Computed properties of NbMo3WAl (Cm)

NbMo3WAl was modelled from Mo5Al (C2/m) by replacing 20% of the Mo by W in an ordered pattern, then replacing 25% of the Mo by Nb in an ordered pattern.

Our DFT code relaxed the cell in r2SCAN, with our DFT code's soft PAW datasets, plane waves to 500 eV, Gaussian smearing of 0.1 eV. A copy was also relaxed with the hybrid HSE06 (our DFT code), the machine-learned potential PET-OMat-S and the hybrid HSE12s (our DFT code).

Computing times, on virtual CPUs of a shared AMD EPYC server
Method | k-points | One run
r2SCAN (our DFT code) | 13×13×7 | 3 min on 1 CPU
r2SCAN (VASP) | 13×13×7 | not given
r2SCAN-L (VASP) | 13×13×7 | not given
HSE06 (our DFT code) | 11×11×6 | 2.5 min on 8 CPUs
HSE12s (our DFT code) | 11×11×6 | 1.9 min on 8 CPUs
PET-OMat-S | n/a | under 1 s on 1 CPU
One run is the wall time to compute the 6-atom cell from scratch, at fixed geometry with those k-points, plus any analysis of its bands, orbitals and charges, which differs between methods.

HSE06 tends to make a metal's bands too wide and its moments too large, so a GGA is often nearer to measurement. HSE12s tends to make a metal's bands too wide and its moments too large, so a GGA is often nearer to measurement. HSE12s is a refit of the screened hybrid HSE06, with more exact exchange of half the range. The density of states is a broadened average over interpolated bands, and can be 20% or more from the value at the Fermi level itself.

Method | Formation energy (eV/atom) | Volume per atom (Å³) | Bulk modulus (GPa) | Density of states within 0.4 eV of E_F (states/eV per atom)
r2SCAN | −0.084 | 15.97 | n/a | 0.67
HSE06 | −0.084 | 15.81 | n/a | 0.50
PET-OMat-S | −0.071 | 16.19 | 207 | n/a
HSE12s | n/a | 15.75 | n/a | 0.52

It has no band gap in r2SCAN. It has none in HSE06 or HSE12s either.

At 0 K, PET-OMat-S finds no imaginary vibration in a supercell of 48 atoms. Its r2SCAN energy of mixing from Mo4WAl and Nb4WAl in the C2/m structure is −4 meV/atom.

data_NbMo3WAl
_symmetry_space_group_name_H-M 'Cm'
_symmetry_Int_Tables_number 8
_cell_length_a 9.915
_cell_length_b 3.167
_cell_length_c 6.451
_cell_angle_alpha 90
_cell_angle_beta 108.96
_cell_angle_gamma 90
loop_
_atom_site_label
_atom_site_fract_x
_atom_site_fract_y
_atom_site_fract_z
Al1 0.9961 0 0.5052
W1 0.9983 0 0.9916
Nb1 0.6762 0 0.3317
Mo1 0.326 0 0.6738
Mo2 0.6667 0 0.8387
Mo3 0.3368 0 0.1591